Crystal record: TiNbN2 (P-6m2)

This crystal was derived from TaNbN2 (P-6m2; itself made from NbN by substitution) by replacing Ta by W, then replacing W by Ti.

Quantum ESPRESSO relaxed the cell in PBE, with PseudoDojo 0.4.1 norm-conserving PBE pseudopotentials, cutoffs of 80 Ry for the orbitals and 320 Ry for the density, and Gaussian smearing of 0.1 eV. A copy was also relaxed with the machine-learned potential PET-OMat-S and rVV10 (VASP).

Computing times, on virtual CPUs of a shared server
Method | k-points | One run
PBE (Quantum ESPRESSO) | 15×15×7 | 2.2 min on 1 CPU
rVV10 (VASP) | 15×15×7 | not given
r2SCAN (GPAW) | 15×15×7 | not given
PET-OMat-S | n/a | under 1 s on 1 CPU
One run is the wall time to compute the 4-atom cell from scratch, at fixed geometry with those k-points, plus any analysis of its bands, orbitals and charges, which differs between methods.

The density of states is a broadened average over interpolated bands, and can be 20% or more from the value at the Fermi level itself. The Fermi velocity is from interpolated bands, which at times puts it 10 to 20% too low.

Property | PBE | PET-OMat-S | rVV10
Formation energy (eV/atom) | −1.402 | −1.392 | −1.436
Volume per atom (Å³) | 10.18 | 10.30 | 10.41
Bulk modulus (GPa) | n/a | 281 | n/a
Density of states at E_F (states/eV per atom) | 0.46 | n/a | 0.48
Shear modulus (GPa) | n/a | 140 | n/a
Debye temperature from elasticity (K) | n/a | 692 | n/a
Highest phonon at Γ (cm⁻¹) | 660 | 661 | 645
Mean Fermi velocity (10⁵ m/s) | 3.7 | n/a | 3.5

It has no band gap in PBE, and the states at the Fermi level are mainly Ti d and Nb d.

A sample of this composition has been made, with a cell that fits Fm-3m (Bower et al., 2020).

At 0 K, PBE finds no imaginary vibration at the zone centre.

data_TiNbN2
_symmetry_space_group_name_H-M 'P-6m2'
_symmetry_Int_Tables_number 187
_cell_length_a 2.964
_cell_length_b 2.964
_cell_length_c 5.355
_cell_angle_alpha 90
_cell_angle_beta 90
_cell_angle_gamma 120
loop_
_atom_site_label
_atom_site_fract_x
_atom_site_fract_y
_atom_site_fract_z
N1 0 0 0.2455
Nb1 0.6667 0.3333 0.5
Ti1 0.3333 0.6667 0